Relaxed structures: Ta3TiMo2Pt2

In Ta3TiMo2Pt2, every Mo atom was replaced by V, Cr or W. Each began in the structure of Ta3TiMo2Pt2, and the atoms and the lattice relaxed within its symmetry.

Ta3TiMo2Pt2 (I4mm), relaxed in mBEEF (VASP):
{"group": "I4mm", "cell": {"a": 4.565, "c": 12.263}, "sites": [["Mo", "4b", 0, 0.5, 0.4996], ["Pt", "4b", 0, 0.5, 0.2509], ["Ta", "2a", 0, 0, 0.1215], ["Ta", "2a", 0, 0, 0.3785], ["Ta", "2a", 0, 0, 0.6212], ["Ti", "2a", 0, 0, 0.8777]]}

Ta3TiMo2Pt2 (I4mm), relaxed in LDA (SIESTA):
{"group": "I4mm", "cell": {"a": 4.542, "c": 12.245}, "sites": [["Mo", "4b", 0, 0.5, 0.499], ["Pt", "4b", 0, 0.5, 0.2512], ["Ta", "2a", 0, 0, 0.1206], ["Ta", "2a", 0, 0, 0.3787], ["Ta", "2a", 0, 0, 0.6213], ["Ti", "2a", 0, 0, 0.8788]]}

Ta3TiV2Pt2 (I4mm), relaxed in PBEsol (our DFT code):
{"group": "I4mm", "cell": {"a": 4.494, "c": 12.336}, "sites": [["Pt", "4b", 0, 0.5, 0.2516], ["Ta", "2a", 0, 0, 0.1185], ["Ta", "2a", 0, 0, 0.3806], ["Ta", "2a", 0, 0, 0.6188], ["Ti", "2a", 0, 0, 0.8804], ["V", "4b", 0, 0.5, 0.4993]]}

Ta3TiV2Pt2 (I4mm), relaxed in HSE06 (our DFT code):
{"group": "I4mm", "cell": {"a": 4.497, "c": 12.486}, "sites": [["Pt", "4b", 0, 0.5, 0.2512], ["Ta", "2a", 0, 0, 0.1176], ["Ta", "2a", 0, 0, 0.3815], ["Ta", "2a", 0, 0, 0.618], ["Ti", "2a", 0, 0, 0.8813], ["V", "4b", 0, 0.5, 0.4996]]}

Ta3TiCr2Pt2 (I4mm), relaxed in PBEsol (our DFT code):
{"group": "I4mm", "cell": {"a": 4.412, "c": 12.434}, "sites": [["Cr", "4b", 0, 0.5, 0.4988], ["Pt", "4b", 0, 0.5, 0.252], ["Ta", "2a", 0, 0, 0.1145], ["Ta", "2a", 0, 0, 0.3846], ["Ta", "2a", 0, 0, 0.6152], ["Ti", "2a", 0, 0, 0.8843]]}

Ta3TiCr2Pt2 (I4mm), relaxed in HSE06 (our DFT code):
{"group": "I4mm", "cell": {"a": 4.453, "c": 12.383}, "sites": [["Cr", "4b", 0, 0.5, 0.4994], ["Pt", "4b", 0, 0.5, 0.2514], ["Ta", "2a", 0, 0, 0.115], ["Ta", "2a", 0, 0, 0.3844], ["Ta", "2a", 0, 0, 0.6154], ["Ti", "2a", 0, 0, 0.8838]]}

Ta3TiW2Pt2 (I4mm), relaxed in PBEsol (our DFT code):
{"group": "I4mm", "cell": {"a": 4.586, "c": 12.341}, "sites": [["Pt", "4b", 0, 0.5, 0.2514], ["Ta", "2a", 0, 0, 0.1213], ["Ta", "2a", 0, 0, 0.3776], ["Ta", "2a", 0, 0, 0.6221], ["Ti", "2a", 0, 0, 0.8782], ["W", "4b", 0, 0.5, 0.4991]]}

Ta3TiW2Pt2 (I4mm), relaxed in mBEEF (VASP):
{"group": "I4mm", "cell": {"a": 4.565, "c": 12.274}, "sites": [["Pt", "4b", 0, 0.5, 0.2513], ["Ta", "2a", 0, 0, 0.1216], ["Ta", "2a", 0, 0, 0.378], ["Ta", "2a", 0, 0, 0.6216], ["Ti", "2a", 0, 0, 0.8771], ["W", "4b", 0, 0.5, 0.4996]]}

Ta3TiW2Pt2 (I4mm), relaxed in HSE06 (our DFT code):
{"group": "I4mm", "cell": {"a": 4.606, "c": 12.406}, "sites": [["Pt", "4b", 0, 0.5, 0.2512], ["Ta", "2a", 0, 0, 0.1214], ["Ta", "2a", 0, 0, 0.3775], ["Ta", "2a", 0, 0, 0.622], ["Ti", "2a", 0, 0, 0.8781], ["W", "4b", 0, 0.5, 0.4993]]}

Ta3TiW2Pt2 (I4mm), relaxed in LDA (SIESTA):
{"group": "I4mm", "cell": {"a": 4.551, "c": 12.265}, "sites": [["Pt", "4b", 0, 0.5, 0.2514], ["Ta", "2a", 0, 0, 0.1212], ["Ta", "2a", 0, 0, 0.3778], ["Ta", "2a", 0, 0, 0.622], ["Ti", "2a", 0, 0, 0.878], ["W", "4b", 0, 0.5, 0.4991]]}

Ta3TiCr2Pt2 (I4mm), held on the lattice of Ta3TiMo2Pt2, relaxed in r2SCAN (our DFT code):
{"group": "I4mm", "cell": {"a": 4.602, "c": 12.398}, "sites": [["Cr", "4b", 0, 0.5, 0.0002], ["Pt", "4b", 0, 0.5, 0.2511], ["Ta", "2a", 0, 0, 0.1168], ["Ta", "2a", 0, 0, 0.3822], ["Ta", "2a", 0, 0, 0.6171], ["Ti", "2a", 0, 0, 0.8814]]}

Ta3TiCr2Pt2 (I4mm), held on the lattice of Ta3TiMo2Pt2, relaxed in PBEsol (our DFT code):
{"group": "I4mm", "cell": {"a": 4.575, "c": 12.318}, "sites": [["Cr", "4b", 0, 0.5, 0.4999], ["Pt", "4b", 0, 0.5, 0.2513], ["Ta", "2a", 0, 0, 0.1168], ["Ta", "2a", 0, 0, 0.3821], ["Ta", "2a", 0, 0, 0.6172], ["Ti", "2a", 0, 0, 0.8814]]}

Ta3TiCr2Pt2 (I4mm), held on the lattice of Ta3TiMo2Pt2, relaxed in HSE06 (our DFT code):
{"group": "I4mm", "cell": {"a": 4.596, "c": 12.376}, "sites": [["Cr", "4b", 0, 0.5, 0.0001], ["Pt", "4b", 0, 0.5, 0.2509], ["Ta", "2a", 0, 0, 0.1164], ["Ta", "2a", 0, 0, 0.3828], ["Ta", "2a", 0, 0, 0.6167], ["Ti", "2a", 0, 0, 0.8822]]}
